Relaxed structures: Hf4Rh3Zn

In Hf4Rh3Zn, one Rh atom in 12 (14-fold site) was replaced by Ni or Ir. All runs used one cell of 32 atoms, in which the atoms and the lattice relaxed.

Ni substituting for Rh (14-fold site) in Hf4Rh3Zn (I4/mmm), 1 in 12, relaxed in r2SCAN:
{"group": "I4mm", "cell": {"a": 6.526, "c": 26.239}, "sites": [["Hf", "8c", 0.2463, 0.2463, 0.8137], ["Hf", "8c", 0.2464, 0.2464, 0.187], ["Hf", "8c", 0.2482, 0.2482, 0.9361], ["Hf", "8c", 0.2483, 0.2483, 0.5623], ["Ni", "2a", 0, 0, 0.8882], ["Rh", "2a", 0, 0, 0.111], ["Rh", "2a", 0, 0, 0.2561], ["Rh", "2a", 0, 0, 0.3811], ["Rh", "2a", 0, 0, 0.6207], ["Rh", "2a", 0, 0, 0.7462], ["Rh", "4b", 0, 0.5, 0.1341], ["Rh", "4b", 0, 0.5, 0.3685], ["Rh", "4b", 0, 0.5, 0.4984], ["Zn", "2a", 0, 0, 0], ["Zn", "2a", 0, 0, 0.4976], ["Zn", "4b", 0, 0.5, 0.2501]]}

Ni substituting for Rh (14-fold site) in Hf4Rh3Zn (I4/mmm), 1 in 12, relaxed in PBEsol:
{"group": "I4mm", "cell": {"a": 6.49, "c": 25.92}, "sites": [["Hf", "8c", 0.2463, 0.2463, 0.8137], ["Hf", "8c", 0.247, 0.247, 0.1868], ["Hf", "8c", 0.2483, 0.2483, 0.9363], ["Hf", "8c", 0.2483, 0.2483, 0.5626], ["Ni", "2a", 0, 0, 0.8867], ["Rh", "2a", 0, 0, 0.1148], ["Rh", "2a", 0, 0, 0.2538], ["Rh", "2a", 0, 0, 0.38], ["Rh", "2a", 0, 0, 0.6225], ["Rh", "2a", 0, 0, 0.7463], ["Rh", "4b", 0, 0.5, 0.1307], ["Rh", "4b", 0, 0.5, 0.3699], ["Rh", "4b", 0, 0.5, 0.4995], ["Zn", "2a", 0, 0, 0.0001], ["Zn", "2a", 0, 0, 0.498], ["Zn", "4b", 0, 0.5, 0.2502]]}

Ir substituting for Rh (14-fold site) in Hf4Rh3Zn (I4/mmm), 1 in 12, relaxed in r2SCAN:
{"group": "I4mm", "cell": {"a": 6.551, "c": 26.256}, "sites": [["Hf", "8c", 0.2478, 0.2478, 0.6871], ["Hf", "8c", 0.2483, 0.2483, 0.3129], ["Hf", "8c", 0.2492, 0.2492, 0.9372], ["Hf", "8c", 0.2497, 0.2497, 0.063], ["Ir", "2a", 0, 0, 0.8822], ["Rh", "2a", 0, 0, 0.1176], ["Rh", "2a", 0, 0, 0.2463], ["Rh", "2a", 0, 0, 0.3869], ["Rh", "2a", 0, 0, 0.6125], ["Rh", "2a", 0, 0, 0.7535], ["Rh", "4b", 0, 0.5, 0.0008], ["Rh", "4b", 0, 0.5, 0.134], ["Rh", "4b", 0, 0.5, 0.3643], ["Zn", "2a", 0, 0, 0.0013], ["Zn", "2a", 0, 0, 0.5001], ["Zn", "4b", 0, 0.5, 0.2502]]}

Ir substituting for Rh (14-fold site) in Hf4Rh3Zn (I4/mmm), 1 in 12, relaxed in PBEsol:
{"group": "I4mm", "cell": {"a": 6.519, "c": 25.878}, "sites": [["Hf", "8c", 0.2493, 0.2493, 0.687], ["Hf", "8c", 0.2495, 0.2495, 0.9371], ["Hf", "8c", 0.2496, 0.2496, 0.3129], ["Hf", "8c", 0.2499, 0.2499, 0.5632], ["Ir", "2a", 0, 0, 0.8813], ["Rh", "2a", 0, 0, 0.1182], ["Rh", "2a", 0, 0, 0.2489], ["Rh", "2a", 0, 0, 0.3829], ["Rh", "2a", 0, 0, 0.6168], ["Rh", "2a", 0, 0, 0.7512], ["Rh", "4b", 0, 0.5, 0.0005], ["Rh", "4b", 0, 0.5, 0.1321], ["Rh", "4b", 0, 0.5, 0.3666], ["Zn", "2a", 0, 0, 0.0012], ["Zn", "2a", 0, 0, 0.5], ["Zn", "4b", 0, 0.5, 0.2501]]}
